Crystal record: PbC2Si5 (Cm)

PbC2Si5 was modelled from Sn3Si5 (Cm; itself made from Si by substitution) by replacing 33.3% of the Sn by Pb in an ordered pattern, then replacing Sn by C.

How was it computed?
r2SCAN: meta-GGA DFT, gave the structure
HSE06: hybrid DFT, relaxed for itself
PBEsol: plane-wave DFT, relaxed for itself

Computing times, on virtual CPUs of a shared AMD EPYC server
Method | k-points | One run
r2SCAN | 9×9×5 | 93 s on 1 CPU
PBEsol | 9×9×5 | 62 s on 1 CPU
r2SCAN+SOC | 9×9×5 | 1.7 min on 2 CPUs
HSE06 | 9×9×5 | 98 s on 4 CPUs
HISS | 9×9×5 | 92 s on 4 CPUs
One run is the wall time to compute the 8-atom cell from scratch, at fixed geometry with those k-points, plus any analysis of its bands, orbitals and charges, which differs between methods.

The cell's proportions changed by 37% as it relaxed. A machine-learned potential finds that this structure, once disturbed, distorts and gains at least 20 meV per atom. The formation energy's elemental references include diamond-cubic C. HSE06 tends to make a metal's bands too wide and its moments too large, so a GGA is often nearer to measurement. The density of states is a broadened average over interpolated bands, and can be 20% or more from the value at the Fermi level itself.

What does the calculation predict?
Property | r2SCAN | HSE06 | PBEsol
Formation energy (eV/atom) | 0.438 | 0.485 | 0.395
Volume per atom (Å³) | 16.14 | 15.86 | 15.84
Density of states at E_F (states/eV per atom) | 0.26 | 0.22 | 0.27
Highest phonon at Γ (cm⁻¹) | 816 | n/a | 820

It has no band gap in r2SCAN. It has none in HSE06 or HISS either. The tight-binding model GFN1-xTB has no result, as it failed a test of convergence.

What is known of its stability?
At 0 K, r2SCAN finds no imaginary vibration at the zone centre, though PBEsol finds almost no stiffness against one strain. In r2SCAN it is unstable against its elements.

Where are the atoms?
The crystal is monoclinic (Cm). Its primitive cell in fractional coordinates:
a, b, c = 5.854, 5.854, 7.388 Å; α, β, γ = 97.95°, 97.95°, 31.02°
Si 0.6949 0.6949 0.54
Si 0.6186 0.6186 0.8115
Si 0.9569 0.9569 0.3883
Si 0.4125 0.4125 0.7341
Si 0.4098 0.4098 0.1255
Pb 0.1684 0.1684 0.12
C 0.1247 0.1247 0.4396
C 0.8641 0.8641 0.591